Computed properties of V2Ni4Al3Ga3 (I4/mmm)

This crystal was derived from VNi2Al3 (P4/mmm) by replacing 50% of the Al by Ga in an ordered pattern.

Structure relaxed by r2SCAN in a DFT program. Relaxed separately: the hybrid HSE06, PBEsol and the machine-learned potential PET-OMat-S.

Computing times, on virtual CPUs of a shared AMD EPYC server
Method | k-points | One run
r2SCAN | 9×9×9 | 96 s on 1 CPU
PBEsol | 9×9×9 | 71 s on 1 CPU
r2SCAN (second run) | 9×9×9 | 64 s on 1 CPU
HSE06 | 9×9×9 | 68 s on 16 CPUs
PET-OMat-S | n/a | under 1 s on 1 CPU
One run is the wall time to compute the 12-atom cell from scratch, at fixed geometry with those k-points, plus any analysis of its bands, orbitals and charges, which differs between methods.

The properties listed below are for a state with no moment on Ni. HSE06 tends to make a metal's bands too wide and its moments too large, so a GGA is often nearer to measurement. The density of states is a broadened average over interpolated bands, and can be 20% or more from the value at the Fermi level itself.

The crystal is tetragonal (I4/mmm). Its primitive cell in extended XYZ format, in Å:
12
Lattice="-2.7232 2.7232 0 -2.7232 -2.7232 0 2.7232 0 10.1148" pbc="T T T"
Ga -1.362 -1.362 5.057
Ga -1.362 1.362 1.88
Ga -1.362 1.362 8.235
Al -1.362 1.362 5.057
Al -1.362 -1.362 1.944
Al -1.362 -1.362 8.17
V 0 0 0
V -2.723 0 0
Ni 0 0 3.494
Ni -2.723 0 3.494
Ni 0 0 6.621
Ni -2.723 0 6.621

Property | r2SCAN | HSE06 | PBEsol | PET-OMat-S
Formation energy (eV/atom) | −0.441 | −0.499 | −0.440 | −0.405
Volume per atom (Å³) | 12.50 | 12.50 | 12.41 | 12.84
Bulk modulus (GPa) | n/a | n/a | 170 | 150
Density of states within 0.4 eV of E_F (states/eV per atom) | 0.49 | 0.35 | 0.52 | n/a
Shear modulus (GPa) | n/a | n/a | 73 | 60
Debye temperature from elasticity (K) | n/a | n/a | 465 | 423

It has no band gap in r2SCAN, and the states at the Fermi level are mainly Ni d and V d. It has none in HSE06 either.

At 0 K, r2SCAN finds no imaginary vibration at the zone centre. Its r2SCAN energy of mixing from VNi2Al3 and VNi2Ga3 in the P4/mmm structure is −5 meV/atom.